Cubic Lu2Mn2O7 from first principles

The starting structure is Materials Project mp-19153. With the Lu_3 pseudopotential, Lu's bonds to O and F come out up to about 1% shorter than in all-electron runs with the same functional, and volumes up to 4% smaller.

Method
VASP relaxed the atoms and the lattice in PBE+U, with PBE PAW potentials (O, Mn_pv, Lu_3), a 520 eV cutoff, Gaussian smearing of 0.05 eV, U = 3.9 eV on Mn d and 4×4×4 k-points along the computed cell's own vectors. r2SCAN was run once at that geometry, with no U, from the same starting spins. The spins are collinear and spin–orbit coupling is left out, so no moment has an orbital part. An atom's moment is the part within a sphere round it, so the atoms' moments needn't add up to the cell's. In a test, such moments on V to Ni lay typically 0.2 to 0.4 μB from measured ordered moments. In a test, a search of spin orders like the one below ended with antiparallel spins for three in four known antiferromagnets, and with parallel ones for seven in eight ferromagnets.

Computing times, on virtual CPUs of a shared server
Method | k-points | Work | Runs | Total CPU time
PBE+U (VASP) | 4×4×4 | 1 cell of 22 atoms, relaxed | 3 | 47 min
r2SCAN (VASP) | 4×4×4 | 1 cell of 22 atoms, fixed geometry | 1 | 25 min
A total includes any relaxation, mostly from another method's geometry, and further runs for band edges, spin states, other properties or references, whose cells and meshes can differ.

The PBE+U formation energy is against the pure elements, each relaxed by the same method but with no U on Mn. It includes the fitted corrections of Wang et al. (2021) that the Materials Project uses: −0.687 eV for each O and −1.668 eV for each Mn. In a test on known compounds, such values lay typically 0.05 eV per atom from measured enthalpies, and over 0.18 in one case of ten. It doesn't show whether the crystal is stable against other compounds.

Results
Property | Method and value
Net spin moment of the 22-atom cell | PBE+U gives 12.00 μB, r2SCAN gives 12.00 μB
Formation energy | PBE+U gives −2.944 eV/atom
Volume | PBE+U gives 10.97 Å³ per atom

In PBE+U the state given has parallel spins, and a gap at the computed k-points. Its spins started with sizes of 5 μB on Mn. The crystal was first relaxed from a start with parallel spins, and two other patterns of signs were then tried at that geometry. The first state is the one given. The nearest other had antiparallel spins that don't cancel, with a net moment of 6.00 μB for this cell, and lay 17 meV per atom of Mn above it. An order that wasn't tried may lie lower. The relaxation kept the symmetry of the atoms and their starting spins. Any distortions of under 0.02 Å were then averaged out.

Structure
The crystal is cubic, Fd-3m (No. 227, origin choice 1), with a = 9.883 Å. These and the sites are of the conventional cell, and the computed one has 22 atoms.

Element | Site | Position | Spin moment in PBE+U (μB) | Spin moment in r2SCAN (μB)
O | 8b | 0, 0, 1/2 | −0.01 | 0.00
O | 48f | 0, 0, 0.2080 | −0.08 | −0.02
Mn | 16c | 0.1250, 0.1250, 0.1250 | 3.17 | 2.96
Lu | 16d | 0.1250, 0.1250, 0.6250 | 0.04 | 0.04

Experiment
The measured lattice constant a is 9.803 Å (Karoblis et al., 2023; one of 2 reports), while PBE+U gives 9.883 Å. The measured saturation moment per atom is 0.4727 μB at 5 K (Karoblis et al., 2023; it includes the orbital moment), while PBE+U gives 0.55 μB.